Relaxed structures: Sn6Ge5Si

In Sn6Ge5Si, one Ge atom in 15 (site 2 of 5) was replaced by Al or Ga. All runs used one cell of 36 atoms, in which the atoms and the lattice relaxed.

Sn6Ge5Si (P3m1), relaxed in HSE06:
{"group": "P3m1", "cell": {"a": 4.304, "c": 21.407}, "sites": [["Ge", "1b", "1/3", "2/3", 0.3551], ["Ge", "1b", "1/3", "2/3", 0.6903], ["Ge", "1b", "1/3", "2/3", 0.8073], ["Ge", "1c", "2/3", "1/3", 0.656], ["Ge", "1c", "2/3", "1/3", 0.8416], ["Si", "1c", "2/3", "1/3", 0.1906], ["Sn", "1b", "1/3", "2/3", 0.0191], ["Sn", "1b", "1/3", "2/3", 0.1511], ["Sn", "1b", "1/3", "2/3", 0.4785], ["Sn", "1c", "2/3", "1/3", 0.3129], ["Sn", "1c", "2/3", "1/3", 0.5318], ["Sn", "1c", "2/3", "1/3", 0.9658]]}

Al substituting for Ge (site 2 of 5) in Sn6Ge5Si (P3m1), 1 in 15, relaxed in r2SCAN:
{"group": "P31m", "cell": {"a": 7.422, "c": 21.565}, "sites": [["Al", "1a", 0, 0, 0.3417], ["Ge", "1a", 0, 0, 0.161], ["Ge", "2b", "1/3", "2/3", 0.1584], ["Ge", "2b", "1/3", "2/3", 0.3412], ["Ge", "3c", 0, 0.3348, 0.6448], ["Ge", "3c", 0, 0.3349, 0.3103], ["Ge", "3c", 0, 0.337, 0.1944], ["Si", "1a", 0, 0, 0.8083], ["Si", "2b", "1/3", "2/3", 0.8094], ["Sn", "1a", 0, 0, 0.0376], ["Sn", "1a", 0, 0, 0.4657], ["Sn", "1a", 0, 0, 0.6866], ["Sn", "2b", "1/3", "2/3", 0.0354], ["Sn", "2b", "1/3", "2/3", 0.4653], ["Sn", "2b", "1/3", "2/3", 0.6879], ["Sn", "3c", 0, 0.3315, 0.9803], ["Sn", "3c", 0, 0.3322, 0.5226], ["Sn", "3c", 0, 0.3325, 0.849]]}

Al substituting for Ge (site 2 of 5) in Sn6Ge5Si (P3m1), 1 in 15, relaxed in PBEsol:
{"group": "P31m", "cell": {"a": 7.395, "c": 21.499}, "sites": [["Al", "1a", 0, 0, 0.3408], ["Ge", "1a", 0, 0, 0.1619], ["Ge", "2b", "1/3", "2/3", 0.1587], ["Ge", "2b", "1/3", "2/3", 0.3409], ["Ge", "3c", 0, 0.3349, 0.6448], ["Ge", "3c", 0, 0.3354, 0.3106], ["Ge", "3c", 0, 0.3371, 0.1944], ["Si", "1a", 0, 0, 0.8082], ["Si", "2b", "1/3", "2/3", 0.8095], ["Sn", "1a", 0, 0, 0.0383], ["Sn", "1a", 0, 0, 0.4649], ["Sn", "1a", 0, 0, 0.6867], ["Sn", "2b", "1/3", "2/3", 0.0355], ["Sn", "2b", "1/3", "2/3", 0.465], ["Sn", "2b", "1/3", "2/3", 0.6882], ["Sn", "3c", 0, 0.3309, 0.98], ["Sn", "3c", 0, 0.3319, 0.5225], ["Sn", "3c", 0, 0.3323, 0.8489]]}

Al substituting for Ge (site 2 of 5) in Sn6Ge5Si (P3m1), 1 in 15, relaxed in HSE06:
{"group": "P31m", "cell": {"a": 7.419, "c": 21.537}, "sites": [["Al", "1a", 0, 0, 0.342], ["Ge", "1a", 0, 0, 0.1607], ["Ge", "2b", "1/3", "2/3", 0.1581], ["Ge", "2b", "1/3", "2/3", 0.3413], ["Ge", "3c", 0, 0.3348, 0.6451], ["Ge", "3c", 0, 0.3351, 0.3103], ["Ge", "3c", 0, 0.3369, 0.1941], ["Si", "1a", 0, 0, 0.8085], ["Si", "2b", "1/3", "2/3", 0.8096], ["Sn", "1a", 0, 0, 0.0371], ["Sn", "1a", 0, 0, 0.4661], ["Sn", "1a", 0, 0, 0.6868], ["Sn", "2b", "1/3", "2/3", 0.0349], ["Sn", "2b", "1/3", "2/3", 0.4656], ["Sn", "2b", "1/3", "2/3", 0.6881], ["Sn", "3c", 0, 0.3315, 0.9801], ["Sn", "3c", 0, 0.3323, 0.5228], ["Sn", "3c", 0, 0.3325, 0.8489]]}

Ga substituting for Ge (site 2 of 5) in Sn6Ge5Si (P3m1), 1 in 15, relaxed in r2SCAN:
{"group": "P31m", "cell": {"a": 7.419, "c": 21.555}, "sites": [["Ga", "1a", 0, 0, 0.6586], ["Ge", "1a", 0, 0, 0.8391], ["Ge", "2b", "1/3", "2/3", 0.6585], ["Ge", "2b", "1/3", "2/3", 0.8413], ["Ge", "3c", 0, 0.6638, 0.8055], ["Ge", "3c", 0, 0.6656, 0.3554], ["Ge", "3c", 0, 0.6674, 0.6895], ["Si", "1a", 0, 0, 0.1915], ["Si", "2b", "1/3", "2/3", 0.1907], ["Sn", "1a", 0, 0, 0.3133], ["Sn", "1a", 0, 0, 0.5356], ["Sn", "1a", 0, 0, 0.9626], ["Sn", "2b", "1/3", "2/3", 0.3123], ["Sn", "2b", "1/3", "2/3", 0.5345], ["Sn", "2b", "1/3", "2/3", 0.9644], ["Sn", "3c", 0, 0.6673, 0.151], ["Sn", "3c", 0, 0.6682, 0.0197], ["Sn", "3c", 0, 0.6689, 0.4776]]}

Ga substituting for Ge (site 2 of 5) in Sn6Ge5Si (P3m1), 1 in 15, relaxed in PBEsol:
{"group": "P31m", "cell": {"a": 7.389, "c": 21.499}, "sites": [["Ga", "1a", 0, 0, 0.6594], ["Ge", "1a", 0, 0, 0.8384], ["Ge", "2b", "1/3", "2/3", 0.6589], ["Ge", "2b", "1/3", "2/3", 0.841], ["Ge", "3c", 0, 0.6637, 0.8055], ["Ge", "3c", 0, 0.6655, 0.3553], ["Ge", "3c", 0, 0.6674, 0.6892], ["Si", "1a", 0, 0, 0.1916], ["Si", "2b", "1/3", "2/3", 0.1906], ["Sn", "1a", 0, 0, 0.3131], ["Sn", "1a", 0, 0, 0.5364], ["Sn", "1a", 0, 0, 0.9619], ["Sn", "2b", "1/3", "2/3", 0.312], ["Sn", "2b", "1/3", "2/3", 0.5348], ["Sn", "2b", "1/3", "2/3", 0.9642], ["Sn", "3c", 0, 0.6675, 0.1511], ["Sn", "3c", 0, 0.6686, 0.02], ["Sn", "3c", 0, 0.6693, 0.4775]]}

Ga substituting for Ge (site 2 of 5) in Sn6Ge5Si (P3m1), 1 in 15, relaxed in HSE06:
{"group": "P31m", "cell": {"a": 7.418, "c": 21.532}, "sites": [["Ga", "1a", 0, 0, 0.3417], ["Ge", "1a", 0, 0, 0.1606], ["Ge", "2b", "1/3", "2/3", 0.1583], ["Ge", "2b", "1/3", "2/3", 0.3416], ["Ge", "3c", 0, 0.3332, 0.3105], ["Ge", "3c", 0, 0.3345, 0.645], ["Ge", "3c", 0, 0.3363, 0.1941], ["Si", "1a", 0, 0, 0.8086], ["Si", "2b", "1/3", "2/3", 0.8095], ["Sn", "1a", 0, 0, 0.037], ["Sn", "1a", 0, 0, 0.465], ["Sn", "1a", 0, 0, 0.6869], ["Sn", "2b", "1/3", "2/3", 0.0351], ["Sn", "2b", "1/3", "2/3", 0.4657], ["Sn", "2b", "1/3", "2/3", 0.688], ["Sn", "3c", 0, 0.3315, 0.5226], ["Sn", "3c", 0, 0.3317, 0.9801], ["Sn", "3c", 0, 0.3326, 0.8489]]}
